Computed properties of BaSrSn2N4 (I-4)

This crystal was derived from BaSnN2 (I-42d) by replacing 50% of the Ba by Sr in an ordered pattern.

The geometry is from r2SCAN (our DFT code, 500 eV cutoff) under symmetry constraints. Single-point runs followed with the hybrid HSE06 (our DFT code) and the hybrid DD-r2SCANH+SOC (our DFT code). Values from PBEsol (VASP) follow a separate relaxation.

Computing times, on virtual CPUs of a shared AMD EPYC server
Method | k-points | One run
r2SCAN (our DFT code) | 6×6×6 | 45 s on 1 CPU
PBEsol (VASP) | 6×6×6 | not given
mBEEF (VASP) | 6×6×6 | not given
rSCAN (VASP) | 6×6×6 | not given
HSE06 (our DFT code) | 3×3×3 | 31 s on 1 CPU
DD-r2SCANH+SOC (our DFT code) | 3×3×3 | 3.6 min on 2 CPUs
RPA@r2SCAN (VASP) | n/a | not given
One run is the wall time to compute the 8-atom cell from scratch, at fixed geometry with those k-points, plus any analysis of its bands, orbitals and charges, which differs between methods. One run of DD-r2SCANH+SOC (our DFT code) leaves out the run for its permittivity. The RPA's time for a cell covers about twenty starts of its program, on the primitive cell and several k-meshes, which count as one run.

DD-r2SCANH is a dielectric-dependent global hybrid on r2SCAN, whose share of exact exchange is 1/ε∞. By the cell's electronic permittivity in r2SCAN, 1/ε∞ is 16.5%.

Band gap (eV): r2SCAN gives 1.68, HSE06 gives 2.27, PBEsol gives 1.23, DD-r2SCANH+SOC gives 2.68
Formation energy (eV/atom): r2SCAN gives −0.454, PBEsol gives −0.443
Volume per atom (Å³): r2SCAN gives 17.81, PBEsol gives 17.48
Mean static permittivity: r2SCAN gives 16.1
Bulk modulus (GPa): PBEsol gives 88
Harmonic-mean electron mass (m_e): r2SCAN gives 0.273, PBEsol gives 0.240

In r2SCAN the gap is nearly direct; the valence edge is mainly N p; the conduction edge is mainly N s, Sr s and N p.

At 0 K, r2SCAN finds no imaginary vibration at the zone centre, though the machine-learned potential PET-OMAD-S finds it unstable, with imaginary vibration in a supercell of 64 atoms (down to 27i cm⁻¹). The RPA's numerical error is about 5 meV per atom in a crystal with a clear gap and 15 in one without, or at times three times that, so it doesn't resolve smaller differences. In RPA@r2SCAN (VASP), at the r2SCAN geometry, this crystal's formation energy from the elements is −0.428 eV/atom.

The crystal is tetragonal (I-4). Its primitive cell in POSCAR format:
BaSrSn2N4
1.0
-3.0121 3.0121 3.9264
3.0121 -3.0121 3.9264
3.0121 3.0121 -3.9264
N Sn Sr Ba
4 2 1 1
Direct
0.358 0.4431 0.5682
0.5569 0.1251 0.9149
0.8749 0.7898 0.4318
0.2102 0.642 0.0851
0.5 0.5 0
0.25 0.75 0.5
0 0 0
0.75 0.25 0.5

Ba has 4 N at 2.72 Å; Sr has 4 N at 2.61 Å; Sn has 4 N at 2.08 to 2.09 Å.